Hexagonal NbPtCu from first principles

The starting structure is a calculated one from the Alexandria database (agm001260436).

r2SCAN: meta-GGA DFT (our DFT code), gave the structure
HSE06: hybrid DFT (our DFT code), relaxed for itself

Computing times, on virtual CPUs of a shared Intel Xeon server
Method | k-points | One run
r2SCAN (our DFT code) | 9×9×13 | 36 s on 1 CPU
SCAN+rVV10 (VASP) | 9×9×13 | not given
r2SCAN+SOC (our DFT code) | 9×9×13 | 54 s on 1 CPU
HSE06 (our DFT code) | 7×7×11 | 48 s on 2 CPUs
One run is the wall time to compute the 3-atom cell from scratch, at fixed geometry with those k-points, plus any analysis of its bands, orbitals and charges, which differs between methods.

The plasma energy is the unscreened one, from the bands' slopes on the Fermi surface, which was sampled on a fine grid of its own, and not on the k-mesh. It is not the plasmon's energy, which is shifted by transitions between bands. Among metals that have been measured, Drude fits to optical data mostly come within 10% of such values for simple and noble metals. They are up to about 40% lower for transition metals and their compounds, and lower still for strongly correlated ones. The mean over directions is a root mean square. Spin-orbit coupling can matter with Pt: in tests on metals with 5d elements, it lowered the plasma energy by 5% typically and 17% at most. The resistivity is only the part that phonons cause in a perfect, ordered crystal, by the Boltzmann equation with harmonic phonons and no thermal expansion. In tests, half of 74 compounds measured 1.1 to 2 times r2SCAN's value, or 1.2 to 2.1 times PBEsol's, in part from their defects. A quarter measured more, carbides often several times as much, and a few about a third less than was computed. Spin-orbit coupling is left out, and can matter with Pt: in tests with Ta, W, Re, Ir and Pt, leaving it out put the resistivity 4 to 36% low. The mean over directions is the inverse of the mean conductivity, and is near a polycrystal's value. HSE06 tends to make a metal's bands too wide and its moments too large, so a GGA is often nearer to measurement.

The crystal is hexagonal, P-6m2 (No. 187), with a = 4.345 Å, c = 2.722 Å. Its sites are Cu 1f (2/3, 1/3, 1/2); Nb 1a (0, 0, 0); Pt 1d (1/3, 2/3, 1/2).

At 0 K, r2SCAN finds no imaginary vibration in a supercell of 240 atoms.

Property | r2SCAN | HSE06
Formation energy (eV/atom) | −0.431 | −0.440
Volume per atom (Å³) | 14.83 | 14.81
Resistivity from phonons at 300 K (mean over directions), in μΩ cm | 24.6 | n/a
Drude plasma energy (mean over directions), in eV | 6.21 | n/a

It has no band gap in r2SCAN. It has none in HSE06 either.